Relaxed structures from a DFT study of Ni on Ga's site in Ga2O3 (C2/m)

They can include metastable forms and reference structures, such as a clean host or a free molecule. Learned potentials proposed many of the starting structures, and made any amorphous part.

A periodic cell (Ga31NiO48, charge -2, atomic moments summing to 1 μB), relaxed in r2SCAN:
80
Lattice="7.5168 1.5199 -5.6385 -6.1282 7.5993 -0.0024 4.7396 7.5993 5.6432" pbc="T T T"
O 3.403 6.007 -5.319
Ga 5.345 6.051 -4.656
Ga 5.348 3.025 -4.598
O 7.252 3.059 -4.253
O 1.12 7.583 -4.259
Ga 8.281 4.566 -3.959
Ga 2.137 6.072 -3.974
Ga 2.106 9.121 -3.995
O 4.968 4.518 -3.455
O 5.011 1.507 -3.444
O 4.783 7.292 -3.374
O 2.542 3.045 -2.225
O 2.503 6.08 -2.184
O 8.717 7.599 -2.195
O 2.52 9.123 -2.197
O 2.532 12.184 -2.172
Ga 5.446 4.606 -1.691
Ga 5.41 7.649 -1.696
Ga 5.4 10.575 -1.717
Ga -0.716 6.082 -1.645
Ga -0.707 9.153 -1.648
O 0.301 4.559 -1.391
O 0.311 10.679 -1.377
O 6.423 12.103 -1.382
O 6.432 6.123 -1.346
O 0.272 7.615 -1.342
O 6.472 9.116 -1.222
Ga 2.196 4.555 -1.058
Ga 2.269 1.497 -0.995
Ga 8.335 6.096 -1.029
Ga 2.184 7.605 -1.035
Ga 8.378 9.121 -1.045
Ga 2.203 10.649 -1.035
O 4.099 4.631 -0.384
O -2.038 5.891 -0.419
O 10.265 9.101 -0.358
O -2.037 9.313 -0.428
O 4.122 13.671 -0.368
O 4.079 7.624 -0.347
O 4.087 10.631 -0.346
O 2.014 3.106 0.314
O -4.139 7.592 0.326
O 2.02 6.111 0.369
O 8.209 7.588 0.378
O 2.02 9.125 0.371
O 8.199 10.619 0.363
O 2.052 12.17 0.372
Ga 3.929 6.11 1.032
Ga 3.929 9.127 1.046
Ga -2.184 10.674 0.974
Ga 3.95 12.162 1.041
Ga 3.965 15.183 1.047
O -0.274 4.546 1.397
O 5.85 6.098 1.368
O 5.835 9.111 1.418
O -0.284 10.652 1.367
O 5.854 12.158 1.36
O -0.358 7.6 1.496
Ga 6.843 10.633 1.648
Ga 0.666 6.103 1.669
Ga 6.86 7.604 1.676
Ga 0.658 9.099 1.663
Ga 0.705 12.168 1.667
Ni -2.371 7.602 1.766
O 3.594 4.609 2.179
O 3.589 7.614 2.217
O -2.761 9.433 2.249
O 3.59 10.645 2.206
O 3.604 13.675 2.201
O 1.199 9.119 3.431
O 1.152 12.141 3.428
O 1.223 15.188 3.438
Ga -2.057 12.12 3.946
Ga 4.101 7.577 3.983
Ga 4.074 10.624 3.979
O 5.075 9.108 4.266
O -1.058 13.645 4.254
Ga 0.812 10.626 4.584
Ga 0.876 13.685 4.655
O 2.726 10.582 5.269

A periodic cell (Ga31NiO48, atomic moments summing to 1 μB), relaxed in r2SCAN:
80
Lattice="7.5168 1.5199 -5.6385 -6.1282 7.5993 -0.0024 4.7396 7.5993 5.6432" pbc="T T T"
O 3.422 6.065 -5.301
Ga 5.326 3.035 -4.603
Ga 5.303 6.079 -4.59
O 7.248 3.024 -4.265
O 1.122 7.62 -4.27
Ga 8.227 4.558 -3.971
Ga 2.1 6.086 -3.978
Ga 2.144 9.123 -3.946
O 4.961 1.519 -3.444
O 4.956 4.547 -3.44
O 4.913 7.578 -3.442
O 2.566 3.054 -2.216
O 2.559 6.084 -2.198
O 8.672 7.604 -2.214
O 2.575 9.121 -2.172
O 2.57 12.159 -2.2
Ga 5.419 4.563 -1.662
Ga -0.694 6.081 -1.664
Ga 5.408 7.598 -1.681
Ga -0.695 9.123 -1.673
Ga 5.41 10.618 -1.688
O 0.298 4.558 -1.372
O 6.419 6.081 -1.374
O 0.296 7.603 -1.365
O 6.41 9.109 -1.36
O 0.299 10.646 -1.378
O 6.418 12.138 -1.391
Ga 2.234 1.535 -1.062
Ga 2.203 4.565 -1.042
Ga 8.333 6.084 -1.045
Ga 2.202 7.597 -1.029
Ga 8.323 9.113 -1.042
Ga 2.201 10.644 -1.031
O 4.084 4.575 -0.352
O -2.032 6.069 -0.356
O 10.223 9.115 -0.361
O -2.033 9.154 -0.379
O 4.089 10.634 -0.35
O 4.1 13.687 -0.357
O 4.087 7.597 -0.343
O 2.033 3.047 0.347
O 8.167 10.632 0.348
O 2.011 6.092 0.37
O -4.006 7.598 0.392
O 8.167 7.595 0.356
O 2.014 9.11 0.374
O 2.041 12.161 0.357
Ni -2.218 7.595 0.979
Ga -2.211 10.632 1.036
Ga 3.932 12.16 1.044
Ga 3.939 15.203 1.038
Ga 3.918 6.08 1.055
Ga 3.921 9.118 1.053
O -0.308 4.542 1.372
O 5.833 6.08 1.385
O -0.389 7.595 1.389
O 5.834 9.12 1.387
O -0.306 10.649 1.366
O 5.839 12.169 1.367
Ga 0.65 6.078 1.659
Ga 6.832 7.601 1.665
Ga 0.649 9.112 1.656
Ga 6.83 10.645 1.653
Ga 0.703 12.159 1.659
O 3.566 4.557 2.208
O 3.577 7.598 2.214
O -2.587 9.107 2.177
O 3.581 10.64 2.209
O 3.583 13.686 2.202
O 1.155 9.101 3.421
O 1.186 12.143 3.43
O 1.179 15.194 3.442
Ga 4.052 7.592 3.983
Ga 4.053 10.628 3.984
Ga -2.079 12.152 3.976
O 5.058 9.107 4.287
O -1.073 13.674 4.28
Ga 0.813 10.621 4.589
Ga 0.839 13.66 4.584
O 2.708 10.624 5.281

A periodic cell (Ga31NiO48, atomic moments summing to 2.9 μB), relaxed in r2SCAN:
80
Lattice="7.5168 1.5199 -5.6385 -6.1282 7.5993 -0.0024 4.7396 7.5993 5.6432" pbc="T T T"
O 3.417 6.065 -5.29
Ga 5.319 3.039 -4.597
Ga 5.307 6.083 -4.602
O 7.23 3.034 -4.263
O 1.098 7.605 -4.26
Ga 8.218 4.559 -3.971
Ga 2.087 6.079 -3.98
Ga 2.117 9.118 -3.98
O 4.956 1.518 -3.439
O 4.956 4.558 -3.439
O 4.93 7.591 -3.431
O 2.566 3.041 -2.207
O 2.56 6.08 -2.205
O 8.687 7.603 -2.208
O 2.566 9.117 -2.2
O 2.566 12.16 -2.2
Ga 5.426 4.558 -1.664
Ga -0.707 6.074 -1.661
Ga 5.422 7.598 -1.662
Ga -0.707 9.119 -1.665
Ga 5.418 10.628 -1.666
O 0.299 4.557 -1.377
O 6.424 6.079 -1.373
O 6.428 9.115 -1.39
O 0.298 10.638 -1.378
O 6.42 12.147 -1.379
O 0.286 7.597 -1.348
Ga 2.216 1.518 -1.04
Ga 2.205 4.559 -1.046
Ga 8.334 6.082 -1.041
Ga 2.203 7.597 -1.047
Ga 8.335 9.119 -1.038
Ga 2.203 10.637 -1.044
O 4.091 4.569 -0.356
O -2.04 6.042 -0.358
O 4.09 7.601 -0.351
O 10.225 9.117 -0.354
O -2.038 9.154 -0.358
O 4.09 10.634 -0.35
O 4.096 13.679 -0.355
O -4.085 7.596 0.332
O 2.029 3.049 0.354
O 2.032 6.085 0.356
O 8.166 7.598 0.353
O 2.032 9.115 0.357
O 8.165 10.633 0.354
O 2.036 12.158 0.355
Ga 3.926 6.081 1.046
Ni -2.189 7.597 1.044
Ga 3.927 9.119 1.049
Ga -2.21 10.635 1.036
Ga 3.923 12.156 1.047
Ga 3.929 15.199 1.042
O -0.302 4.558 1.38
O 5.835 6.083 1.376
O -0.318 7.6 1.37
O 5.838 9.119 1.366
O -0.3 10.644 1.374
O 5.831 12.157 1.373
Ga 0.699 6.071 1.659
Ga 6.836 7.602 1.667
Ga 0.698 9.13 1.658
Ga 6.831 10.64 1.664
Ga 0.701 12.162 1.664
O 3.565 4.56 2.202
O 3.569 7.599 2.206
O -2.588 9.123 2.204
O 3.568 10.636 2.207
O 3.573 13.68 2.203
O 1.17 9.111 3.429
O 1.174 12.15 3.436
O 1.188 15.195 3.435
Ga 4.045 7.593 3.979
Ga 4.046 10.632 3.982
Ga -2.087 12.152 3.973
O 5.044 9.112 4.264
O -1.088 13.671 4.265
Ga 0.813 10.631 4.595
Ga 0.824 13.674 4.599
O 2.705 10.626 5.284

A periodic cell (Ga63NiO96, charge -1, atomic moments summing to 2 μB), relaxed in r2SCAN:
160
Lattice="0 -12.1589 0 10.8679 0 5.6456 -2.7772 -6.0795 11.2817" pbc="T T T"
O -0.295 -10.642 1.387
O -0.302 -7.599 1.381
O -0.303 -4.559 1.381
O -0.296 -1.516 1.387
Ga 0.737 -12.159 1.653
Ga 0.705 -9.121 1.662
Ga 0.698 -6.078 1.66
Ga 0.705 -3.036 1.662
O 3.487 -10.583 2.22
O 3.564 -7.593 2.199
O 3.563 -4.57 2.199
O 3.485 -1.579 2.219
O 1.162 -12.161 3.442
O 1.155 -9.112 3.442
O 1.17 -6.081 3.435
O 1.155 -3.05 3.442
Ga 4.027 -10.644 3.946
Ga 4.026 -1.523 3.945
Ga 4.039 -7.609 3.97
Ga 4.039 -4.559 3.97
O 5.026 -12.163 4.277
O 5.038 -9.124 4.28
O 5.034 -6.083 4.268
O 5.037 -3.042 4.28
Ga 0.82 -13.682 4.593
Ga 6.938 -12.16 4.59
Ga 0.82 -10.639 4.593
Ga 6.943 -9.122 4.601
Ga 0.811 -7.599 4.595
Ga 6.94 -6.08 4.599
Ga 0.812 -4.563 4.595
Ga 6.942 -3.039 4.6
O 2.703 -13.68 5.29
O 8.833 -12.161 5.293
O 2.704 -10.64 5.29
O 8.834 -9.118 5.296
O 2.702 -7.6 5.282
O 8.828 -6.082 5.293
O 2.702 -4.561 5.283
O 8.833 -3.046 5.295
O 0.645 -12.16 5.996
O 6.779 -10.641 6.003
O 0.642 -9.118 5.995
O 6.774 -7.599 6.002
O 0.643 -6.08 5.991
O 6.773 -4.561 6.001
O 0.642 -3.043 5.995
O 6.779 -1.519 6.002
Ga 2.536 -12.159 6.683
Ga 8.669 -10.645 6.691
Ga 2.534 -9.122 6.684
Ga 8.661 -7.602 6.692
Ga 2.533 -6.079 6.686
Ga 8.66 -4.56 6.692
Ga 2.533 -3.037 6.684
Ga 8.668 -1.519 6.691
O -1.692 -13.673 7.009
O 4.443 -12.156 7.027
O -1.692 -10.641 7.009
O 4.444 -9.118 7.02
O -1.693 -7.598 7.002
O 4.444 -6.077 7.013
O -1.694 -4.557 7.002
O 4.443 -3.036 7.02
Ga -0.697 -15.195 7.299
Ga 5.442 -13.675 7.304
Ga -0.689 -12.156 7.302
Ga 5.442 -10.636 7.304
Ga -0.697 -9.117 7.299
Ga 5.437 -7.596 7.308
Ga -0.696 -6.077 7.298
Ga 5.437 -4.556 7.308
O 2.174 -13.678 7.846
O 2.174 -10.64 7.846
O 2.181 -7.601 7.838
O 8.295 -6.081 7.85
O 2.182 -4.558 7.839
O 8.299 -12.161 7.853
O 8.302 -9.122 7.851
O 8.301 -3.041 7.852
O -0.234 -15.194 9.067
O 5.919 -13.678 9.078
O -0.221 -12.16 9.075
O 5.918 -10.638 9.078
O -0.234 -9.127 9.067
O 5.916 -7.596 9.079
O -0.201 -6.082 9.055
O 5.915 -4.562 9.079
Ga 2.644 -13.682 9.622
Ga 8.782 -12.165 9.623
Ga 2.644 -10.641 9.622
Ga 8.777 -9.125 9.624
Ga 2.629 -7.606 9.625
Ga 8.765 -6.085 9.624
Ga 2.632 -4.557 9.626
Ga 8.777 -3.045 9.624
O 3.653 -15.198 9.895
O 9.774 -13.685 9.916
O 3.647 -12.161 9.904
O 9.773 -10.643 9.916
O 3.651 -9.123 9.896
O 9.767 -7.6 9.911
O 3.635 -6.082 9.897
O 9.767 -4.568 9.911
Ga -0.567 -16.729 10.241
Ga 5.552 -15.2 10.238
Ga -0.577 -13.683 10.237
Ga 5.553 -12.159 10.236
Ga -0.579 -10.638 10.237
Ga 5.551 -9.117 10.237
Ga -0.568 -7.593 10.242
Ga 5.539 -6.079 10.245
O 1.296 -16.648 10.898
O 7.441 -15.197 10.929
O 1.312 -13.669 10.925
O 7.442 -12.159 10.928
O 1.311 -10.652 10.925
O 7.441 -9.123 10.929
O 1.296 -7.671 10.899
O 7.432 -6.08 10.931
O -0.765 -15.178 11.621
O 5.384 -13.677 11.635
O -0.751 -12.16 11.633
O 5.384 -10.642 11.635
O -0.765 -9.143 11.62
O 5.385 -7.607 11.635
O -0.801 -6.081 11.571
O 5.385 -4.553 11.635
Ga 1.136 -15.223 12.328
Ga 7.268 -13.677 12.328
Ga 1.145 -12.161 12.322
Ga 7.269 -10.64 12.327
Ga 1.136 -9.098 12.329
Ga 7.263 -7.6 12.331
Ni 1.122 -6.078 12.287
Ga 7.263 -4.559 12.331
O 3.057 -15.198 12.661
O 3.06 -12.159 12.658
O 3.057 -9.121 12.663
O 3.077 -6.08 12.686
Ga 4.049 -13.683 12.948
Ga 4.049 -10.635 12.947
Ga 4.04 -16.729 12.951
Ga 4.04 -7.589 12.951
O 6.909 -15.195 13.486
O 6.905 -12.159 13.485
O 6.909 -9.124 13.486
O 6.912 -6.08 13.49
O 4.54 -16.712 14.729
O 4.529 -13.678 14.723
O 4.529 -10.642 14.723
O 4.54 -7.608 14.729
Ga 7.386 -15.202 15.261
Ga 7.377 -12.165 15.259
Ga 7.385 -9.127 15.261
Ga 7.392 -6.085 15.266
O 8.381 -16.718 15.532
O 8.376 -13.678 15.544
O 8.375 -10.649 15.544
O 8.38 -7.611 15.532

A periodic cell (Ga63NiO96, charge +1), relaxed in r2SCAN:
160
Lattice="0 -12.1589 0 10.8679 0 5.6456 -2.7772 -6.0795 11.2817" pbc="T T T"
O -0.277 -10.651 1.369
O -0.293 -7.6 1.371
O -0.293 -4.554 1.371
O -0.278 -1.505 1.369
Ga 0.722 -12.158 1.701
Ga 0.699 -9.118 1.663
Ga 0.699 -6.077 1.665
Ga 0.7 -3.035 1.663
O 3.575 -10.723 2.149
O 3.576 -1.436 2.15
O 3.551 -7.613 2.211
O 3.552 -4.547 2.212
O 1.198 -9.128 3.431
O 1.18 -6.08 3.438
O 1.198 -3.033 3.432
O 1.197 -12.16 3.458
Ga 4.034 -10.664 3.968
Ga 4.034 -7.603 3.987
Ga 4.033 -4.559 3.987
Ga 4.035 -1.494 3.968
O 5.021 -9.138 4.232
O 5.019 -3.022 4.233
O 5.042 -12.159 4.268
O 5.029 -6.081 4.266
Ga 0.814 -13.683 4.606
Ga 6.948 -12.16 4.603
Ga 0.813 -10.638 4.606
Ga 6.939 -9.126 4.595
Ga 0.821 -7.602 4.595
Ga 6.942 -6.08 4.597
Ga 0.821 -4.56 4.596
Ga 6.937 -3.034 4.595
O 2.708 -13.678 5.278
O 8.829 -12.161 5.29
O 2.708 -10.64 5.277
O 8.83 -9.127 5.289
O 2.704 -7.599 5.297
O 8.83 -6.08 5.291
O 2.704 -4.562 5.297
O 8.829 -3.034 5.289
O 0.647 -12.16 6
O 6.774 -10.639 5.993
O 0.65 -9.121 5.995
O 6.77 -7.605 5.992
O 0.646 -6.081 5.999
O 6.77 -4.555 5.992
O 0.651 -3.041 5.995
O 6.773 -1.521 5.993
Ga 2.535 -12.159 6.685
Ga 8.667 -10.643 6.691
Ga 2.537 -9.118 6.688
Ga 8.66 -7.601 6.69
Ga 2.531 -6.08 6.689
Ga 8.66 -4.558 6.69
Ga 2.537 -3.042 6.687
Ga 8.666 -1.519 6.691
O -1.682 -13.681 7.027
O 4.442 -12.157 7.015
O -1.682 -10.632 7.027
O 4.443 -9.115 7.015
O -1.685 -7.598 7.033
O 4.439 -6.077 7.029
O -1.685 -4.556 7.034
O 4.443 -3.04 7.016
Ga -0.68 -15.198 7.307
Ga 5.439 -13.676 7.305
Ga -0.688 -12.156 7.307
Ga 5.44 -10.636 7.305
Ga -0.681 -9.114 7.306
Ga 5.442 -7.596 7.308
Ga -0.687 -6.076 7.307
Ga 5.442 -4.557 7.309
O 2.176 -13.681 7.842
O 8.305 -12.16 7.849
O 2.176 -10.639 7.842
O 8.31 -9.124 7.848
O 8.309 -3.037 7.849
O 2.166 -7.598 7.858
O 8.304 -6.08 7.85
O 2.166 -4.563 7.858
O -0.184 -15.207 9.087
O 5.905 -13.683 9.083
O -0.204 -12.159 9.081
O 5.905 -10.637 9.083
O -0.184 -9.113 9.086
O 5.91 -7.603 9.086
O -0.222 -6.08 9.096
O 5.911 -4.558 9.086
Ga 2.648 -13.682 9.615
Ga 8.775 -12.164 9.626
Ga 2.649 -10.644 9.615
Ga 8.774 -9.123 9.626
Ga 2.671 -7.588 9.615
Ga 8.784 -6.084 9.625
Ga 2.67 -4.577 9.616
Ga 8.774 -3.045 9.627
O 3.631 -15.208 9.925
O 9.777 -13.683 9.911
O 3.641 -12.162 9.913
O 9.777 -10.643 9.91
O 3.632 -9.116 9.924
O 9.78 -7.607 9.913
O 3.66 -6.082 9.928
O 9.78 -4.561 9.913
Ga -0.581 -16.71 10.226
Ga 5.552 -15.2 10.246
Ga -0.569 -13.676 10.235
Ga 5.553 -12.161 10.241
Ga -0.567 -10.643 10.236
Ga 5.552 -9.121 10.246
Ga -0.578 -7.61 10.226
Ga 5.57 -6.081 10.242
O 7.438 -15.206 10.939
O 1.315 -13.692 10.932
O 7.441 -12.161 10.937
O 1.317 -10.626 10.934
O 7.438 -9.114 10.938
O 7.446 -6.081 10.939
O 1.323 -16.792 10.966
O 1.325 -7.528 10.968
O -0.728 -15.219 11.638
O 5.381 -13.683 11.643
O -0.736 -12.16 11.638
O 5.381 -10.638 11.643
O -0.726 -9.1 11.639
O 5.368 -7.59 11.65
O 5.367 -4.571 11.65
O -0.666 -6.08 11.686
Ni 1.144 -6.08 12.247
Ga 1.144 -15.19 12.327
Ga 7.272 -13.681 12.338
Ga 1.14 -12.159 12.337
Ga 7.272 -10.638 12.338
Ga 1.147 -9.129 12.328
Ga 7.269 -7.6 12.34
Ga 7.269 -4.561 12.34
O 3.036 -15.195 12.657
O 3.043 -12.157 12.663
O 3.038 -9.119 12.657
O 2.975 -6.077 12.658
Ga 4.022 -16.714 12.943
Ga 4.046 -13.676 12.948
Ga 4.047 -10.638 12.948
Ga 4.023 -7.597 12.943
O 6.913 -15.202 13.498
O 6.915 -12.16 13.496
O 6.913 -9.118 13.499
O 6.913 -6.081 13.496
O 4.512 -16.729 14.708
O 4.516 -13.684 14.721
O 4.516 -10.634 14.721
O 4.511 -7.59 14.708
Ga 7.39 -15.205 15.269
Ga 7.394 -12.164 15.269
Ga 7.39 -9.123 15.27
Ga 7.383 -6.085 15.265
O 8.391 -16.73 15.57
O 8.396 -13.687 15.555
O 8.397 -10.64 15.556
O 8.393 -7.598 15.57

A periodic cell (Ga63NiO96, atomic moments summing to 1 μB), relaxed in r2SCAN:
160
Lattice="0 -12.1589 0 10.8679 0 5.6456 -2.7772 -6.0795 11.2817" pbc="T T T"
O -0.276 -10.652 1.374
O -0.3 -7.598 1.376
O -0.299 -4.554 1.376
O -0.275 -1.502 1.374
Ga 0.746 -12.156 1.689
Ga 0.703 -9.116 1.661
Ga 0.698 -6.076 1.663
Ga 0.705 -3.035 1.664
O 3.54 -10.646 2.182
O 3.557 -7.605 2.205
O 3.553 -4.569 2.209
O 3.522 -1.54 2.201
O 1.171 -9.121 3.438
O 1.169 -6.08 3.437
O 1.168 -3.04 3.44
O 1.184 -12.159 3.458
Ga 4.023 -10.658 3.956
Ga 4.035 -7.61 3.978
Ga 4.036 -4.564 3.98
Ga 4.023 -1.524 3.96
O 5.024 -12.168 4.275
O 5.028 -9.135 4.259
O 5.032 -6.087 4.269
O 5.032 -3.042 4.267
Ga 0.816 -13.682 4.606
Ga 6.934 -12.161 4.603
Ga 0.813 -10.638 4.605
Ga 6.939 -9.129 4.597
Ga 0.813 -7.599 4.595
Ga 6.941 -6.081 4.6
Ga 0.813 -4.561 4.596
Ga 6.94 -3.035 4.598
O 2.702 -13.683 5.291
O 8.833 -12.161 5.287
O 2.702 -10.637 5.287
O 8.834 -9.129 5.291
O 2.7 -7.6 5.289
O 8.829 -6.081 5.295
O 2.701 -4.562 5.289
O 8.835 -3.034 5.292
O 0.641 -12.158 6.004
O 6.779 -10.641 5.999
O 0.644 -9.118 5.995
O 6.774 -7.605 5.997
O 0.642 -6.081 5.997
O 6.775 -4.558 5.998
O 0.643 -3.043 5.995
O 6.78 -1.52 5.999
Ga 2.535 -12.159 6.685
Ga 8.672 -10.648 6.691
Ga 2.536 -9.12 6.687
Ga 8.66 -7.602 6.691
Ga 2.534 -6.079 6.685
Ga 8.661 -4.559 6.692
Ga 2.535 -3.038 6.686
Ga 8.672 -1.515 6.691
O -1.693 -13.673 7.015
O 4.443 -12.156 7.024
O -1.692 -10.635 7.017
O 4.444 -9.115 7.019
O -1.694 -7.596 7.022
O 4.443 -6.076 7.023
O -1.693 -4.557 7.022
O 4.444 -3.038 7.021
Ga -0.695 -15.192 7.296
Ga 5.442 -13.675 7.305
Ga -0.693 -12.155 7.306
Ga 5.441 -10.636 7.304
Ga -0.693 -9.116 7.299
Ga 5.441 -7.596 7.309
Ga -0.694 -6.076 7.303
Ga 5.441 -4.556 7.309
O 2.174 -13.679 7.847
O 2.175 -10.639 7.846
O 8.31 -9.126 7.849
O 2.174 -7.597 7.847
O 2.174 -4.561 7.844
O 8.306 -12.16 7.852
O 8.3 -6.081 7.853
O 8.312 -3.036 7.851
O -0.214 -15.187 9.066
O 5.918 -13.678 9.08
O -0.217 -12.156 9.079
O 5.915 -10.636 9.08
O -0.208 -9.125 9.069
O 5.911 -7.599 9.085
O -0.221 -6.08 9.083
O 5.914 -4.557 9.085
Ga 2.646 -13.678 9.621
Ga 8.777 -12.163 9.626
Ga 2.645 -10.641 9.622
Ga 8.769 -9.123 9.627
Ga 2.649 -7.597 9.621
Ga 8.767 -6.084 9.629
Ga 2.653 -4.555 9.616
Ga 8.773 -3.044 9.628
O 3.649 -15.195 9.906
O 9.774 -13.683 9.915
O 3.646 -12.159 9.91
O 9.772 -10.64 9.915
O 3.642 -9.119 9.91
O 9.768 -7.603 9.916
O 3.642 -6.077 9.919
O 9.768 -4.565 9.917
Ga -0.548 -16.7 10.224
Ga 5.551 -15.196 10.242
Ga -0.574 -13.674 10.238
Ga 5.555 -12.158 10.238
Ga -0.572 -10.64 10.24
Ga 5.547 -9.119 10.243
Ga -0.553 -7.614 10.229
Ga 5.548 -6.078 10.239
O 1.312 -16.686 10.908
O 7.435 -15.205 10.939
O 1.312 -13.673 10.928
O 7.441 -12.158 10.934
O 1.313 -10.639 10.932
O 7.432 -9.112 10.938
O 1.313 -7.608 10.93
O 7.43 -6.08 10.941
O -0.75 -15.192 11.627
O 5.384 -13.678 11.64
O -0.747 -12.158 11.636
O 5.382 -10.638 11.641
O -0.75 -9.123 11.626
O 5.361 -7.589 11.649
O 5.363 -4.569 11.648
O -0.66 -6.078 11.676
Ga 1.137 -15.205 12.32
Ga 7.267 -13.677 12.336
Ga 1.142 -12.161 12.33
Ga 7.267 -10.638 12.336
Ga 1.131 -9.118 12.339
Ga 7.258 -7.597 12.342
Ni 1.129 -6.084 12.269
Ga 7.259 -4.56 12.342
O 3.044 -15.191 12.654
O 3.053 -12.159 12.663
O 3.042 -9.127 12.657
O 2.965 -6.079 12.672
Ga 4.006 -16.722 12.944
Ga 4.05 -13.679 12.95
Ga 4.005 -7.595 12.947
Ga 4.049 -10.638 12.951
O 6.914 -15.199 13.499
O 6.907 -12.158 13.494
O 6.913 -9.118 13.499
O 6.913 -6.079 13.502
O 4.51 -16.73 14.711
O 4.523 -13.684 14.724
O 4.524 -10.638 14.725
O 4.512 -7.592 14.712
Ga 7.397 -15.206 15.27
Ga 7.384 -12.162 15.266
Ga 7.396 -9.12 15.27
Ga 7.396 -6.083 15.27
O 8.403 -16.728 15.564
O 8.385 -13.68 15.551
O 8.387 -10.643 15.551
O 8.401 -7.597 15.565

A periodic cell (Ga31NiO48, net moment 1 μB), relaxed in HSE06:
80
Lattice="7.5168 1.5199 -5.6385 -6.1282 7.5993 -0.0024 4.7396 7.5993 5.6432" pbc="T T T"
O 3.426 6.063 -5.292
Ga 5.334 3.033 -4.601
Ga 5.308 6.078 -4.586
O 7.257 3.021 -4.266
O 1.131 7.616 -4.269
Ga 8.222 4.556 -3.973
Ga 2.099 6.084 -3.976
Ga 2.14 9.119 -3.948
O 4.98 1.517 -3.446
O 4.973 4.544 -3.44
O 4.936 7.572 -3.438
O 2.546 3.055 -2.215
O 2.538 6.085 -2.196
O 8.654 7.605 -2.213
O 2.557 9.122 -2.173
O 2.551 12.162 -2.199
Ga 5.424 4.563 -1.663
Ga -0.694 6.084 -1.665
Ga 5.414 7.597 -1.677
Ga -0.692 9.127 -1.673
Ga 5.416 10.622 -1.689
O 0.288 4.562 -1.372
O 6.414 6.081 -1.371
O 0.286 7.605 -1.364
O 6.404 9.111 -1.364
O 0.294 10.647 -1.376
O 6.413 12.142 -1.388
Ga 2.226 1.538 -1.063
Ga 2.196 4.566 -1.042
Ga 8.326 6.085 -1.045
Ga 2.196 7.599 -1.026
Ga 8.318 9.115 -1.044
Ga 2.199 10.646 -1.03
O 4.082 4.573 -0.361
O -2.036 6.073 -0.362
O 4.085 7.598 -0.352
O 10.223 9.114 -0.365
O -2.038 9.152 -0.387
O 4.091 10.636 -0.36
O 4.098 13.686 -0.365
O 2.033 3.05 0.354
O 2.009 6.093 0.378
O -3.997 7.598 0.404
O 8.171 7.598 0.364
O 2.014 9.111 0.383
O 8.17 10.631 0.357
O 2.043 12.162 0.364
Ni -2.219 7.592 0.981
Ga 3.925 9.117 1.049
Ga -2.208 10.632 1.036
Ga 3.937 12.158 1.045
Ga 3.948 15.201 1.039
Ga 3.922 6.081 1.05
O -0.3 4.545 1.371
O 5.84 6.078 1.383
O -0.391 7.596 1.382
O 5.841 9.119 1.385
O -0.301 10.645 1.364
O 5.846 12.167 1.368
Ga 0.647 6.082 1.658
Ga 6.829 7.598 1.664
Ga 0.648 9.109 1.656
Ga 6.828 10.643 1.653
Ga 0.698 12.156 1.658
O 3.583 4.56 2.204
O 3.595 7.599 2.213
O -2.563 9.107 2.174
O 3.598 10.637 2.209
O 3.6 13.684 2.2
O 1.138 9.103 3.422
O 1.168 12.142 3.43
O 1.159 15.193 3.445
Ga 4.056 7.594 3.984
Ga 4.054 10.631 3.984
Ga -2.076 12.153 3.975
O 5.05 9.111 4.285
O -1.081 13.674 4.279
Ga 0.81 10.621 4.591
Ga 0.832 13.657 4.585
O 2.707 10.622 5.276

A periodic cell (Ga31NiO48, charge -1, net moment 2 μB), relaxed in HSE06:
80
Lattice="7.5168 1.5199 -5.6385 -6.1282 7.5993 -0.0024 4.7396 7.5993 5.6432" pbc="T T T"
O 3.412 6.055 -5.285
Ga 5.332 3.04 -4.595
Ga 5.316 6.098 -4.587
O 7.241 3.038 -4.254
O 1.112 7.601 -4.26
Ga 8.225 4.561 -3.968
Ga 2.096 6.08 -3.972
Ga 2.124 9.119 -3.984
O 4.983 1.519 -3.441
O 4.975 4.548 -3.437
O 4.901 7.532 -3.414
O 2.531 3.041 -2.211
O 2.528 6.074 -2.194
O 8.692 7.594 -2.188
O 2.539 9.115 -2.196
O 2.542 12.167 -2.191
Ga 5.434 4.565 -1.664
Ga -0.71 6.075 -1.657
Ga 5.419 7.595 -1.688
Ga -0.703 9.13 -1.659
Ga 5.421 10.635 -1.693
O 0.29 4.557 -1.379
O 6.423 6.082 -1.358
O 0.279 7.6 -1.372
O 6.41 9.115 -1.367
O 0.301 10.646 -1.376
O 6.42 12.15 -1.366
Ga 2.211 1.509 -1.039
Ga 2.198 4.552 -1.039
Ga 8.33 6.083 -1.035
Ga 2.193 7.596 -1.037
Ga 8.325 9.12 -1.048
Ga 2.207 10.639 -1.043
O 4.095 4.571 -0.367
O -2.049 6.003 -0.392
O 4.091 7.601 -0.359
O 10.228 9.114 -0.358
O -2.048 9.191 -0.398
O 4.097 10.639 -0.359
O 4.101 13.675 -0.361
O -4.148 7.596 0.296
O 2.021 3.058 0.352
O 2.038 6.078 0.363
O 8.175 7.6 0.366
O 2.042 9.126 0.363
O 8.169 10.628 0.367
O 2.041 12.161 0.369
Ga 3.93 6.077 1.037
Ni -2.216 7.596 1.004
Ga 3.93 9.119 1.04
Ga -2.203 10.614 1.042
Ga 3.935 12.157 1.043
Ga 3.944 15.199 1.048
O -0.283 4.559 1.388
O 5.843 6.078 1.371
O -0.253 7.598 1.411
O 5.84 9.117 1.372
O -0.284 10.634 1.373
O 5.842 12.16 1.375
Ga 0.698 6.087 1.672
Ga 6.83 7.598 1.66
Ga 0.697 9.108 1.671
Ga 6.826 10.638 1.661
Ga 0.695 12.153 1.664
O 3.589 4.564 2.194
O 3.591 7.599 2.203
O -2.616 9.18 2.219
O 3.59 10.64 2.204
O 3.596 13.678 2.2
O 1.172 9.126 3.449
O 1.149 12.151 3.434
O 1.174 15.194 3.421
Ga 4.051 7.593 3.979
Ga 4.041 10.638 3.982
Ga -2.082 12.146 3.965
O 5.03 9.119 4.254
O -1.098 13.667 4.25
Ga 0.812 10.64 4.604
Ga 0.822 13.683 4.606
O 2.708 10.622 5.286
